Relaxed structures: Ga3AlN4

A uniaxial stress strained Ga3AlN4 along [010]. Positive strain is tensile. Indices refer to the conventional cell of the ordered crystal (Amm2). On the cubic axes of the simpler crystal in which Al and Ga aren't told apart, [010] is of the type <110>. The atoms and the rest of the lattice relaxed, so that the only stress is the imposed one.

Ga3AlN4 (Amm2), -1% uniaxial strain along [010], relaxed in PBEsol (VASP):
{"group": "Amm2", "cell": {"a": 3.157, "b": 6.256, "c": 8.98}, "sites": [["Al", "2a", 0, 0, 0.5006], ["Ga", "2a", 0, 0, 0.0001], ["Ga", "4e", 0.5, 0.2494, 0.7504], ["N", "2b", 0.5, 0, 0.1247], ["N", "2b", 0.5, 0, 0.6197], ["N", "4d", 0, 0.2452, 0.3771]]}

Ga3AlN4 (Amm2), -1% uniaxial strain along [010], relaxed in r2SCAN (VASP):
{"group": "Amm2", "cell": {"a": 3.162, "b": 6.265, "c": 8.986}, "sites": [["Al", "2a", 0, 0, 0.5003], ["Ga", "2a", 0, 0, 0.0004], ["Ga", "4e", 0.5, 0.2491, 0.7504], ["N", "2b", 0.5, 0, 0.1249], ["N", "2b", 0.5, 0, 0.6188], ["N", "4d", 0, 0.2447, 0.3775]]}

Ga3AlN4 (Amm2), +1% uniaxial strain along [010], relaxed in PBEsol (VASP):
{"group": "Amm2", "cell": {"a": 3.163, "b": 6.382, "c": 8.872}, "sites": [["Al", "2a", 0, 0, 0.5002], ["Ga", "2a", 0, 0, 0.9992], ["Ga", "4e", 0.5, 0.2497, 0.7497], ["N", "2b", 0.5, 0, 0.1251], ["N", "2b", 0.5, 0, 0.6204], ["N", "4d", 0, 0.2451, 0.3779]]}

Ga3AlN4 (Amm2), +1% uniaxial strain along [010], relaxed in r2SCAN (VASP):
{"group": "Amm2", "cell": {"a": 3.168, "b": 6.392, "c": 8.886}, "sites": [["Al", "2a", 0, 0, 0.5001], ["Ga", "2a", 0, 0, 0.9992], ["Ga", "4e", 0.5, 0.2497, 0.7497], ["N", "2b", 0.5, 0, 0.1251], ["N", "2b", 0.5, 0, 0.6197], ["N", "4d", 0, 0.2444, 0.3782]]}

Ga3AlN4 (Amm2), +2% uniaxial strain along [010], relaxed in PBEsol (VASP):
{"group": "Amm2", "cell": {"a": 3.166, "b": 6.445, "c": 8.817}, "sites": [["Al", "2a", 0, 0, 0.5], ["Ga", "2a", 0, 0, 0.9988], ["Ga", "4e", 0.5, 0.2498, 0.7493], ["N", "2b", 0.5, 0, 0.1253], ["N", "2b", 0.5, 0, 0.6207], ["N", "4d", 0, 0.245, 0.3782]]}

Ga3AlN4 (Amm2), +2% uniaxial strain along [010], relaxed in r2SCAN (VASP):
{"group": "Amm2", "cell": {"a": 3.171, "b": 6.455, "c": 8.832}, "sites": [["Al", "2a", 0, 0, 0.5], ["Ga", "2a", 0, 0, 0.9987], ["Ga", "4e", 0.5, 0.2499, 0.7494], ["N", "2b", 0.5, 0, 0.1253], ["N", "2b", 0.5, 0, 0.6201], ["N", "4d", 0, 0.2443, 0.3786]]}

Ga3AlN4 (Amm2), +2% uniaxial strain along [010], other dimensions held, relaxed in PBEsol (VASP):
{"group": "Amm2", "cell": {"a": 3.16, "b": 6.445, "c": 8.927}, "sites": [["Al", "2a", 0, 0, 0.4999], ["Ga", "2a", 0, 0, 0.9988], ["Ga", "4e", 0.5, 0.2498, 0.7493], ["N", "2b", 0.5, 0, 0.1254], ["N", "2b", 0.5, 0, 0.6208], ["N", "4d", 0, 0.2451, 0.3782]]}

Ga3AlN4 (Amm2), +2% uniaxial strain along [010], other dimensions held, relaxed in r2SCAN (VASP):
{"group": "Amm2", "cell": {"a": 3.165, "b": 6.455, "c": 8.938}, "sites": [["Al", "2a", 0, 0, 0.4998], ["Ga", "2a", 0, 0, 0.999], ["Ga", "4e", 0.5, 0.2498, 0.7494], ["N", "2b", 0.5, 0, 0.1254], ["N", "2b", 0.5, 0, 0.62], ["N", "4d", 0, 0.2444, 0.3785]]}
